Relaxed structures: Hg2STe

The crystal structure of Hg2STe at 3 GPa was changed from P4/nmm to P4/mmm or R-3m. The composition was held, and the atoms and the lattice relaxed at 3 GPa within each structure's symmetry.

Hg2STe (P4/nmm), at 3 GPa, relaxed in PBEsol (Quantum ESPRESSO):
{"group": "P4/nmm", "origin": 2, "cell": {"a": 4.054, "c": 11.272}, "sites": [["Hg", "2c", 0.25, 0.25, 0.1111], ["Hg", "2c", 0.25, 0.25, 0.6409], ["S", "2c", 0.25, 0.25, 0.8875], ["Te", "2c", 0.25, 0.25, 0.3624]]}

Hg2STe (P4/nmm), at 3 GPa, relaxed in AM05 (SIESTA):
{"group": "P4/nmm", "origin": 2, "cell": {"a": 4.047, "c": 11.335}, "sites": [["Hg", "2c", 0.25, 0.25, 0.1124], ["Hg", "2c", 0.25, 0.25, 0.6441], ["S", "2c", 0.25, 0.25, 0.8862], ["Te", "2c", 0.25, 0.25, 0.366]]}

Hg2STe (P4/mmm), at 3 GPa, relaxed in PBEsol (Quantum ESPRESSO):
{"group": "P4/mmm", "cell": {"a": 4.033, "c": 5.675}, "sites": [["Hg", "1a", 0, 0, 0], ["Hg", "1d", 0.5, 0.5, 0.5], ["S", "1b", 0, 0, 0.5], ["Te", "1c", 0.5, 0.5, 0]]}

Hg2STe (P4/mmm), at 3 GPa, relaxed in AM05 (SIESTA):
{"group": "P4/mmm", "cell": {"a": 4.042, "c": 5.68}, "sites": [["Hg", "1a", 0, 0, 0], ["Hg", "1d", 0.5, 0.5, 0.5], ["S", "1b", 0, 0, 0.5], ["Te", "1c", 0.5, 0.5, 0]]}

Hg2STe (R-3m), at 3 GPa, relaxed in PBEsol (Quantum ESPRESSO):
{"group": "R-3m", "cell": {"a": 3.972, "c": 20.032}, "sites": [["Hg", "6c", 0, 0, 0.2586], ["S", "3a", 0, 0, 0], ["Te", "3b", 0, 0, 0.5]]}

Hg2STe (R-3m), at 3 GPa, relaxed in AM05 (SIESTA):
{"group": "R-3m", "cell": {"a": 3.948, "c": 20.343}, "sites": [["Hg", "6c", 0, 0, 0.2591], ["S", "3a", 0, 0, 0], ["Te", "3b", 0, 0, 0.5]]}
